Relaxed structures: HfTiO4

A uniaxial stress strained HfTiO4 along [010]. Positive strain is tensile. Indices refer to the conventional cell of the ordered crystal (C2/m). The atoms and the rest of the lattice relaxed, so that the only stress is the imposed one.

HfTiO4 (C2/m), -1.5% uniaxial strain along [010], relaxed in PBEsol (VASP):
{"group": "C2/m", "cell": {"a": 10.846, "b": 3.82, "c": 7.749, "beta": 110.94}, "sites": [["Hf", "4i", 0.1317, 0, 0.6904], ["O", "4i", 0.0766, 0, 0.4086], ["O", "4i", 0.0801, 0, 0.9199], ["O", "4i", 0.1559, 0.5, 0.2038], ["O", "4i", 0.188, 0.5, 0.7169], ["Ti", "4i", 0.115, 0, 0.1834]]}

HfTiO4 (C2/m), +1.5% uniaxial strain along [010], relaxed in PBEsol (VASP):
{"group": "C2/m", "cell": {"a": 10.67, "b": 3.936, "c": 7.729, "beta": 111.3}, "sites": [["Hf", "4i", 0.135, 0, 0.6922], ["O", "4i", 0.0788, 0, 0.4095], ["O", "4i", 0.0824, 0, 0.9215], ["O", "4i", 0.154, 0.5, 0.2033], ["O", "4i", 0.1846, 0.5, 0.7159], ["Ti", "4i", 0.1174, 0, 0.1849]]}

HfTiO4 (C2/m), +3% uniaxial strain along [010], relaxed in PBEsol (VASP):
{"group": "C2/m", "cell": {"a": 10.598, "b": 3.994, "c": 7.717, "beta": 111.43}, "sites": [["Hf", "4i", 0.1364, 0, 0.6929], ["O", "4i", 0.0798, 0, 0.4098], ["O", "4i", 0.0833, 0, 0.9222], ["O", "4i", 0.1532, 0.5, 0.2029], ["O", "4i", 0.1832, 0.5, 0.7153], ["Ti", "4i", 0.1186, 0, 0.1855]]}

HfTiO4 (C2/m), +3% uniaxial strain along [010], other dimensions held, relaxed in PBEsol (VASP):
{"group": "C2/m", "cell": {"a": 10.753, "b": 3.994, "c": 7.74, "beta": 111.15}, "sites": [["Hf", "4i", 0.1358, 0, 0.6926], ["O", "4i", 0.0783, 0, 0.409], ["O", "4i", 0.0813, 0, 0.9211], ["O", "4i", 0.156, 0.5, 0.2041], ["O", "4i", 0.1847, 0.5, 0.7163], ["Ti", "4i", 0.1188, 0, 0.1854]]}
